Computed properties of PbTa2O6 (P-31m)

This crystal was built from PbSb2O6 (P-31m) by replacing Sb by Ta.

How was it computed?
We optimised the atoms and lattice with plane-wave PBEsol in VASP, keeping the symmetry. We then ran the hybrid HSE06@PBE (GPAW) on the result. For comparison we relaxed it with the machine-learned potential PET-OMAD-S.

Computing times, on virtual CPUs of a shared Intel Xeon server
Method | k-points | One run
PBEsol (VASP) | 6×6×5 | not given
r2SCAN (VASP) | 6×6×5 | not given
HSE06@PBE (GPAW) | 3×3×3 | 2.8 min on 2 CPUs
PET-OMAD-S | n/a | under 1 s on 1 CPU
One run is the wall time to compute the 9-atom cell from scratch, at fixed geometry with those k-points, plus any analysis of its bands, orbitals and charges, which differs between methods.

Spin-orbit coupling is left out of the properties listed below, though the crystal holds Pb. The thermal expansion is from quasi-harmonic theory to first order, for the perfect crystal. Against 85 measured crystals, PBEsol's mean coefficient was typically 8% off in insulators and 12% in metals, mostly too low, and one time in ten a quarter off or more. The phonons were computed in supercells, with k-meshes of their own. The learned potential's expansion is only a rough guide: typically 10% off PBEsol's, and at times a third or more.

Where are the atoms?
The crystal is trigonal (P-31m). Its primitive cell in POSCAR format:
PbTa2O6
1.0
5.3224 0 0
-2.6612 4.6094 0
0 0 5.2824
O Ta Pb
6 2 1
Direct
0.3819 0.3819 0.708
0.6181 0 0.708
0 0.6181 0.708
0.3819 0 0.292
0 0.3819 0.292
0.6181 0.6181 0.292
0.6667 0.3333 0.5
0.3333 0.6667 0.5
0 0 0

What does the calculation predict?
Method | Band gap (eV) | Formation energy (eV/atom) | Volume per atom (Å³) | Mean linear thermal expansion coefficient at 300 K (10⁻⁶/K)
PBEsol | 2.56 | −2.585 | 14.40 | 9.02
HSE06@PBE | 3.98 | n/a | n/a | n/a
PET-OMAD-S | n/a | n/a | 14.38 | 7.49

In PBEsol the gap is indirect; the valence edge is mainly O p and Pb s; the conduction edge is mainly Ta d.

What is known of its stability?
At 0 K, PBEsol finds no imaginary vibration at the zone centre.